Relaxed structures: MgZnAl4O8

One point defect at a time was put into MgZnAl4O8: O vacancy (next to 3 Al and 1 Mg); O vacancy (next to 3 Al and 1 Zn); Al vacancy. The perfect cell has 28 atoms. Its lattice was held, and the atoms relaxed.

A neutral O vacancy (next to 3 Al and 1 Mg) in MgZnAl4O8 (F-43m), 28-atom cell, relaxed in PBE (VASP):
27
Lattice="2.8891 2.8891 -4.0859 -2.8891 -2.8891 -4.0859 -5.7783 5.7783 0" pbc="T T T"
O -2.889 1.304 -7.043
Zn -5.77 2.884 -6.126
O -4.188 0.005 -5.207
O -1.603 -0.007 -5.224
O -4.169 5.755 -5.24
Al -2.887 1.431 -5.115
Al -2.874 4.334 -5.113
O -4.163 2.881 -4.992
O -1.607 2.879 -4.986
Mg -5.779 5.773 -4.09
Mg -5.776 0.147 -3.98
O -2.886 -1.619 -3.185
O -2.88 1.606 -3.186
O -2.892 4.165 -3.186
O -2.9 7.377 -3.193
Al -7.218 2.873 -3.072
Al -4.33 2.878 -3.054
Al -1.435 2.899 -3.051
Al 1.428 2.896 -3.067
O -0.005 1.603 -2.956
O -5.778 4.146 -2.965
Zn -2.896 0.004 -2.045
O -4.486 2.88 -1.135
Al -0.014 1.455 -1.028
Al -5.781 4.318 -1.034
O -1.28 -0.011 -0.913
O -4.507 5.77 -0.92

A neutral O vacancy (next to 3 Al and 1 Zn) in MgZnAl4O8 (F-43m), 28-atom cell, relaxed in PBE (VASP):
27
Lattice="2.8891 2.8891 -4.0859 -2.8891 -2.8891 -4.0859 -5.7783 5.7783 0" pbc="T T T"
O -5.775 4.486 -7.248
Zn -5.395 2.915 -5.839
O -1.614 -0.005 -5.231
Al -2.904 1.389 -5.157
O -4.176 5.797 -5.223
Al -2.885 4.399 -5.102
O -7.366 2.894 -4.997
O -1.697 2.882 -5.04
Mg -5.77 0.021 -4.066
Mg -5.769 5.761 -4.092
O -2.913 -1.606 -3.195
O -2.964 1.615 -3.248
O -2.934 4.156 -3.222
Al -7.233 2.893 -3.069
Al -1.474 2.884 -3.089
Al 1.437 2.855 -3.072
O -0.036 1.598 -2.981
Al -4.361 2.924 -3.015
O -0.024 4.155 -2.987
O -5.778 1.621 -2.939
O -5.791 4.182 -2.939
Zn -2.913 0 -2.06
O -1.312 2.866 -1.165
Al 0.008 1.426 -1.051
O -4.478 2.895 -1.12
Al -5.762 4.342 -1.004
O -1.294 -0.006 -0.919

A neutral Al vacancy in MgZnAl4O8 (F-43m), 28-atom cell, spin-polarized, relaxed in PBE (VASP):
27
Lattice="2.8891 2.8891 -4.0859 -2.8891 -2.8891 -4.0859 -5.7783 5.7783 0" pbc="T T T"
Al -1.442 0.014 -7.11
O -2.71 1.391 -6.973
O -1.558 0.008 -5.182
O -1.696 2.879 -5.207
O -4.181 5.796 -5.222
Al -2.867 -1.41 -5.096
Al -2.884 1.422 -5.12
Al -2.909 4.332 -5.136
O -4.092 0.009 -5.019
O -4.212 2.887 -5.023
Mg -5.762 5.792 -4.064
O -3.065 4.234 -3.259
O -2.84 -1.624 -3.157
O -3.08 1.495 -3.25
O -2.875 7.376 -3.191
Al -7.215 2.894 -3.055
Al -4.364 2.878 -3.079
O -5.832 1.624 -2.975
O 0.177 1.543 -2.87
O -5.792 4.185 -2.943
Zn -2.891 5.742 -2.071
Zn -2.854 -0.001 -2.019
O -4.499 2.87 -1.152
Al -5.778 4.322 -1.029
O -1.273 0.018 -0.887
O -4.493 5.759 -0.903
Mg -2.919 2.906 -0.009
